Relaxed structures from a DFT study of interstitial Li in CeO2 (Fm-3m)

They can include metastable forms and reference structures, such as a clean host or a free molecule. Learned potentials proposed many of the starting structures, and made any amorphous part.

A periodic cell (Ce20LiO40, charge +1), relaxed in r2SCAN:
61
Lattice="-2.7188 5.4377 8.1565 8.1565 5.4377 2.7188 -8.1565 5.4377 -2.7188" pbc="T T T"
O -4.082 4.081 -1.354
O -6.792 6.792 -1.367
O -4.081 6.794 -1.357
Ce -2.719 2.717 -0.004
Ce -5.44 5.45 0.012
Ce -2.719 8.155 -0.003
O -1.355 4.081 1.349
O 1.362 4.081 1.348
O -4.073 4.079 1.359
O 4.073 4.078 1.363
O -6.822 6.826 1.387
O -4.069 6.792 1.362
O -1.357 6.794 1.352
O 1.354 6.792 1.362
O 4.073 6.792 1.368
O -4.065 9.518 1.362
O -1.354 9.517 1.351
O 1.356 9.519 1.364
Ce 0.004 2.717 2.634
Ce -2.703 5.423 2.719
Ce 2.715 5.421 2.732
Li -8.153 8.168 2.713
Ce -5.355 8.155 2.72
Ce -0.01 8.156 2.704
Ce -2.703 10.889 2.72
O -6.835 9.482 4.044
O -1.324 4.045 4.106
O 1.34 4.052 4.1
O -4.071 6.792 4.079
O -1.361 6.798 4.071
O 1.364 6.801 4.074
O 4.084 6.794 4.08
O 6.802 6.793 4.063
O -9.498 9.49 4.052
O -4.076 9.519 4.081
O -1.363 9.51 4.071
O 1.364 9.514 4.074
O -4.085 12.23 4.071
O -1.332 12.258 4.096
Ce 0 5.519 5.435
Ce -2.732 8.157 5.445
Ce 2.731 8.156 5.424
Ce -0.001 10.796 5.435
Ce -5.453 10.86 5.432
Ce -2.8 13.592 5.432
O -4.084 6.794 6.789
O -1.363 6.802 6.795
O 1.362 6.798 6.799
O -4.083 9.517 6.793
O -1.364 9.513 6.796
O 1.362 9.511 6.799
O 4.075 9.519 6.789
O -4.088 12.229 6.789
O -1.331 12.265 6.763
O 1.336 12.259 6.772
Ce -2.716 10.889 8.138
Ce -2.715 16.297 8.137
Ce 0.01 8.157 8.165
Ce 2.703 10.889 8.151
Ce -0.004 13.593 8.236
O 4.064 9.518 9.508

A periodic cell (Ce39LiO78, charge +1), relaxed in r2SCAN:
118
Lattice="-8.1565 5.4377 8.1565 -8.1565 -8.1565 5.4377 8.1565 5.4377 8.1565" pbc="T T T"
O -1.362 -1.356 1.364
Ce -2.72 0.003 2.721
O -4.075 -4.078 4.078
O -4.074 -1.364 4.077
O -1.361 -1.359 4.081
O -4.108 1.391 4.108
O -1.354 1.356 4.074
O 1.361 1.36 4.076
Ce -5.438 -5.427 5.441
Ce -2.711 -2.726 5.441
Ce -5.438 -0.079 5.438
Ce 0.009 -0.01 5.441
Li -5.435 2.728 5.436
Ce -2.637 2.718 5.437
Ce 2.719 2.719 5.437
O -6.796 -6.797 6.793
O -6.796 -4.079 6.798
O -4.079 -4.08 6.799
O -6.801 -1.365 6.803
O -4.074 -1.366 6.802
O -1.357 -1.363 6.801
O -6.766 1.39 6.767
O -4.105 1.386 6.771
O -1.351 1.355 6.8
O 1.361 1.358 6.797
O -4.111 4.046 6.764
O -6.772 4.051 6.772
O -1.355 4.082 6.802
O 1.36 4.077 6.798
O 4.076 4.077 6.799
Ce -8.148 -5.44 8.147
Ce 2.719 5.425 8.149
Ce -5.437 -2.726 8.168
Ce -8.155 0.002 8.153
Ce -2.72 0.003 8.153
Ce -5.438 2.719 8.237
Ce 0.009 2.721 8.166
Ce -8.155 5.434 8.154
Ce -2.72 5.434 8.154
O -9.508 -4.074 9.512
O -6.795 -4.077 9.517
O -4.078 -4.077 9.516
O -9.514 -1.356 9.513
O -6.796 -1.355 9.515
O -4.08 -1.355 9.517
O -1.362 -1.356 9.512
O -9.513 1.362 9.515
O -6.802 1.358 9.522
O -4.074 1.358 9.521
O -1.362 1.363 9.516
O 1.36 1.361 9.514
O -6.8 4.083 9.522
O -4.074 4.083 9.521
O -1.356 4.082 9.519
O 1.36 4.078 9.521
O 4.078 4.078 9.519
Ce -8.148 -2.709 10.873
Ce -2.727 -2.709 10.873
Ce -10.867 0.007 10.872
Ce -5.437 -0.004 10.886
Ce -0.008 0.007 10.872
Ce -8.164 2.722 10.882
Ce -2.711 2.722 10.882
Ce 2.719 2.709 10.872
Ce -5.438 5.45 10.883
Ce 0.002 5.441 10.878
O -12.231 -1.355 12.237
O -9.517 -1.36 12.231
O -6.798 -1.361 12.234
O -4.078 -1.361 12.234
O -1.358 -1.361 12.232
O -9.516 1.359 12.235
O -6.799 1.359 12.235
O -4.076 1.359 12.235
O -1.359 1.359 12.234
O 1.357 1.359 12.235
O -6.797 4.079 12.237
O -4.078 4.079 12.235
O -1.358 4.079 12.238
O 1.356 4.073 12.233
O -4.08 6.797 12.234
O -1.366 6.794 12.23
O 1.386 6.824 12.262
Ce -8.164 -0.004 13.587
Ce -2.711 -0.004 13.587
Ce -5.438 2.722 13.584
Ce -0.008 2.712 13.598
Ce -2.727 5.428 13.597
Ce -0.081 8.156 13.595
O -12.235 -1.36 14.949
O -6.8 -1.364 14.946
O -4.074 -1.365 14.949
O -1.356 -1.363 14.949
O -4.074 1.36 14.947
O -9.519 -1.363 14.95
O -9.513 1.356 14.954
O -6.802 1.36 14.95
O -1.362 1.356 14.955
O -6.796 4.074 14.953
O -4.08 4.074 14.954
O -1.362 4.075 14.957
O -4.078 6.796 14.952
O -1.365 6.792 14.958
O -1.366 9.519 14.958
Ce -5.437 -0.001 16.232
Ce -10.883 -0.003 16.303
Ce -8.155 2.716 16.317
Ce -2.72 2.716 16.317
Ce -5.437 5.446 16.301
Ce -2.727 8.159 16.323
O -6.764 1.327 17.705
O -4.105 1.332 17.7
O -9.521 1.364 17.67
O -6.802 4.083 17.668
O -4.074 4.085 17.667
O -4.079 6.799 17.671
Ce -5.438 2.801 19.032
O -6.8 4.084 20.392

A periodic cell (Ce20LiO40, charge +1), relaxed in HSE06:
61
Lattice="-2.7188 5.4377 8.1565 8.1565 5.4377 2.7188 -8.1565 5.4377 -2.7188" pbc="T T T"
O -4.082 4.081 -1.354
O -6.792 6.792 -1.367
O -4.081 6.794 -1.357
Ce -2.719 2.717 -0.004
Ce -5.44 5.45 0.012
Ce -2.719 8.155 -0.003
O -1.355 4.081 1.349
O 1.362 4.081 1.348
O -4.073 4.079 1.359
O 4.073 4.078 1.363
O -6.822 6.826 1.387
O -4.069 6.792 1.362
O -1.357 6.794 1.352
O 1.354 6.792 1.362
O 4.073 6.792 1.368
O -4.065 9.518 1.362
O -1.354 9.517 1.351
O 1.356 9.519 1.364
Ce 0.004 2.717 2.634
Ce -2.703 5.423 2.719
Ce 2.715 5.421 2.732
Li -8.153 8.168 2.713
Ce -5.355 8.155 2.72
Ce -0.01 8.156 2.704
Ce -2.703 10.889 2.72
O -6.835 9.482 4.044
O -1.324 4.045 4.106
O 1.34 4.052 4.1
O -4.071 6.792 4.079
O -1.361 6.798 4.071
O 1.364 6.801 4.074
O 4.084 6.794 4.08
O 6.802 6.793 4.063
O -9.498 9.49 4.052
O -4.076 9.519 4.081
O -1.363 9.51 4.071
O 1.364 9.514 4.074
O -4.085 12.23 4.071
O -1.332 12.258 4.096
Ce 0 5.519 5.435
Ce -2.732 8.157 5.445
Ce 2.731 8.156 5.424
Ce -0.001 10.796 5.435
Ce -5.453 10.86 5.432
Ce -2.8 13.592 5.432
O -4.084 6.794 6.789
O -1.363 6.802 6.795
O 1.362 6.798 6.799
O -4.083 9.517 6.793
O -1.364 9.513 6.796
O 1.362 9.511 6.799
O 4.075 9.519 6.789
O -4.088 12.229 6.789
O -1.331 12.265 6.763
O 1.336 12.259 6.772
Ce -2.716 10.889 8.138
Ce -2.715 16.297 8.137
Ce 0.01 8.157 8.165
Ce 2.703 10.889 8.151
Ce -0.004 13.593 8.236
O 4.064 9.518 9.508

A periodic cell (Ce20LiO40, net moment 1 μB), relaxed in HSE06:
61
Lattice="-2.7188 5.4377 8.1565 8.1565 5.4377 2.7188 -8.1565 5.4377 -2.7188" pbc="T T T"
O -4.084 4.085 -1.332
O -6.785 6.788 -1.345
O -4.084 6.793 -1.332
Ce -2.719 2.716 -0.004
Ce -5.445 5.452 0.021
Ce -2.717 8.156 -0.003
O -1.351 4.083 1.328
O 1.363 4.083 1.333
O -1.353 6.793 1.321
O 1.349 6.787 1.335
O -1.344 9.517 1.346
O -4.068 4.078 1.368
O 4.063 4.078 1.366
O -6.816 6.819 1.4
O -4.064 6.791 1.372
O 4.062 6.792 1.373
O -4.047 9.52 1.363
O 1.358 9.522 1.38
Ce 0.011 2.722 2.632
Ce -2.694 5.423 2.719
Ce 2.714 5.423 2.74
Li -8.155 8.164 2.716
Ce -5.353 8.159 2.725
Ce -0.006 8.153 2.7
Ce -2.692 10.891 2.721
O -1.406 6.844 4.013
O 1.416 6.848 4.02
O -1.366 4.007 4.064
O 1.379 4.017 4.066
O -4.095 6.79 4.084
O 4.112 6.792 4.083
O 6.816 6.794 4.057
O -9.535 9.444 4.091
O -6.793 9.439 4.092
O -4.058 9.524 4.078
O -1.352 9.523 4.065
O 1.369 9.528 4.084
O -4.059 12.228 4.064
O -1.318 12.247 4.088
Ce 0 5.524 5.434
Ce -2.733 8.153 5.439
Ce 2.733 8.153 5.425
Ce 0.001 10.794 5.433
Ce -5.462 10.858 5.43
Ce -2.801 13.597 5.425
O -1.338 12.248 6.746
O -4.109 6.792 6.786
O -1.414 6.838 6.84
O 1.411 6.838 6.845
O -4.085 9.515 6.782
O -1.368 9.521 6.786
O 1.352 9.519 6.804
O 4.056 9.523 6.789
O -4.093 12.229 6.776
O 1.32 12.243 6.778
Ce -2.71 10.891 8.128
Ce 2.694 10.891 8.147
Ce 0.008 8.153 8.168
Ce -0.009 13.597 8.238
O 4.048 9.52 9.504
Ce 5.443 10.857 10.848

A periodic cell (Ce20LiO40, charge +1), relaxed in DD-RSH-CAM:
61
Lattice="-2.7188 5.4377 8.1565 8.1565 5.4377 2.7188 -8.1565 5.4377 -2.7188" pbc="T T T"
O -4.084 4.08 -1.357
O -6.792 6.792 -1.365
O -4.081 6.794 -1.354
Ce -2.719 2.717 -0.001
Ce -5.442 5.452 0.016
Ce -2.72 8.159 -0.003
O -1.356 6.794 1.348
O -4.072 4.08 1.358
O -1.354 4.079 1.352
O 1.364 4.08 1.351
O 4.071 4.08 1.364
O -6.824 6.828 1.389
O -4.069 6.793 1.363
O 1.354 6.792 1.359
O 4.071 6.796 1.366
O -4.068 9.516 1.365
O -1.352 9.517 1.35
O 1.358 9.517 1.362
Ce 0.009 2.718 2.627
Ce -2.702 5.424 2.719
Ce 2.715 5.421 2.736
Li -8.154 8.167 2.714
Ce -5.35 8.153 2.722
Ce -0.013 8.156 2.701
Ce -2.701 10.889 2.717
O -9.498 9.489 4.048
O -6.835 9.481 4.046
O -1.321 4.043 4.104
O 1.34 4.051 4.104
O -4.073 6.794 4.079
O -1.36 6.797 4.071
O 1.362 6.801 4.075
O 4.085 6.794 4.081
O 6.805 6.795 4.065
O -4.079 9.518 4.083
O -1.362 9.511 4.072
O 1.362 9.513 4.075
O -4.08 12.231 4.072
O -1.33 12.259 4.096
Ce 0 5.528 5.435
Ce -2.732 8.153 5.448
Ce 2.735 8.155 5.422
Ce 0.002 10.789 5.435
Ce -5.455 10.864 5.432
Ce -2.807 13.596 5.426
O -4.086 6.794 6.789
O -1.362 6.801 6.795
O 1.361 6.797 6.799
O -4.086 9.517 6.79
O -1.362 9.515 6.794
O 1.36 9.509 6.797
O 4.078 9.519 6.787
O -4.084 12.231 6.789
O -1.335 12.265 6.759
O 1.331 12.26 6.774
Ce -2.715 10.885 8.139
Ce 2.701 10.888 8.149
Ce 0.014 8.156 8.169
Ce -0.009 13.592 8.24
O 4.067 9.516 9.505
Ce 5.441 10.858 10.854

A periodic cell (Ce20LiO40, net moment 1 μB), relaxed in DD-RSH-CAM:
61
Lattice="-2.7188 5.4377 8.1565 8.1565 5.4377 2.7188 -8.1565 5.4377 -2.7188" pbc="T T T"
O -4.085 4.085 -1.335
O -6.78 6.788 -1.336
O -4.083 6.791 -1.328
Ce -2.719 2.717 -0.003
Ce -5.443 5.452 0.03
Ce -2.718 8.154 -0.004
O -1.351 4.085 1.327
O 1.356 4.082 1.328
O -1.354 6.792 1.32
O 1.344 6.788 1.329
O -1.345 9.514 1.345
O -4.068 4.073 1.368
O 4.065 4.076 1.367
O -6.816 6.816 1.403
O -4.062 6.794 1.376
O 4.061 6.797 1.373
O -4.048 9.519 1.364
O 1.365 9.52 1.382
Ce 0.011 2.718 2.63
Ce -2.701 5.421 2.72
Ce 2.713 5.42 2.733
Li -8.154 8.173 2.716
Ce -5.353 8.157 2.726
Ce -0.01 8.156 2.697
Ce -2.684 10.892 2.722
O -1.375 3.994 4.047
O 1.388 4.002 4.05
O -1.42 6.849 4.003
O 1.425 6.854 4.009
O -4.1 6.792 4.089
O 4.112 6.789 4.082
O 6.816 6.797 4.056
O -9.543 9.439 4.099
O -6.781 9.431 4.101
O -4.055 9.523 4.072
O -1.349 9.52 4.067
O 1.368 9.526 4.086
O -4.054 12.23 4.059
O -1.317 12.245 4.088
Ce 0.001 5.527 5.434
Ce -2.734 8.156 5.444
Ce 2.736 8.156 5.424
Ce 0 10.795 5.434
Ce -5.454 10.858 5.429
Ce -2.801 13.595 5.423
O -1.339 12.252 6.745
O -4.11 6.79 6.786
O -4.088 9.511 6.78
O -1.367 9.525 6.783
O 1.351 9.52 6.801
O 4.055 9.523 6.796
O -4.093 12.232 6.773
O 1.318 12.244 6.779
O 1.421 6.849 6.864
O -1.424 6.854 6.858
Ce -2.713 10.891 8.118
Ce 2.686 10.891 8.146
Ce -2.712 16.295 8.135
Ce 0.011 8.157 8.17
Ce -0.01 13.594 8.238
O 4.05 9.519 9.503
